Relaxed structures: V5Ni

In V5Ni, a fraction x of the V atoms was replaced by Ta. Every composition used one cell of 6 atoms with 5 of these sites, and the atoms and the lattice relaxed.

V5Ni (Cmmm), relaxed in PBEsol (VASP):
{"group": "Cmmm", "cell": {"a": 4.175, "b": 12.052, "c": 2.967}, "sites": [["Ni", "2c", 0, 0.5, 0.5], ["V", "2a", 0, 0, 0], ["V", "4i", 0, 0.3314, 0], ["V", "4j", 0, 0.163, 0.5]]}

TaV4Ni (Cmmm), unstable to distortion according to a learned potential, relaxed in PBEsol (VASP):
{"group": "Cmmm", "cell": {"a": 4.292, "b": 12.34, "c": 3.016}, "sites": [["Ni", "2c", 0, 0.5, 0.5], ["Ta", "2a", 0, 0, 0], ["V", "4i", 0, 0.3285, 0], ["V", "4j", 0, 0.1709, 0.5]]}

Ta3V2Ni (Cmmm), relaxed in PBEsol (VASP):
{"group": "Cmmm", "cell": {"a": 4.432, "b": 12.79, "c": 3.144}, "sites": [["Ni", "2c", 0, 0.5, 0.5], ["Ta", "2a", 0, 0, 0], ["Ta", "4i", 0, 0.3333, 0], ["V", "4j", 0, 0.1647, 0.5]]}

Ta4VNi (Amm2), relaxed in PBEsol (VASP):
{"group": "Amm2", "cell": {"a": 3.221, "b": 4.499, "c": 12.997}, "sites": [["Ni", "2b", 0.5, 0, 0.4998], ["Ta", "2a", 0, 0, 0.339], ["Ta", "2a", 0, 0, 0.6668], ["Ta", "2a", 0, 0, 0.9937], ["Ta", "2b", 0.5, 0, 0.1651], ["V", "2b", 0.5, 0, 0.8356]]}

Ta5Ni (Cmmm), relaxed in PBEsol (VASP):
{"group": "Cmmm", "cell": {"a": 4.548, "b": 13.216, "c": 3.291}, "sites": [["Ni", "2c", 0, 0.5, 0.5], ["Ta", "2a", 0, 0, 0], ["Ta", "4i", 0, 0.3388, 0], ["Ta", "4j", 0, 0.165, 0.5]]}
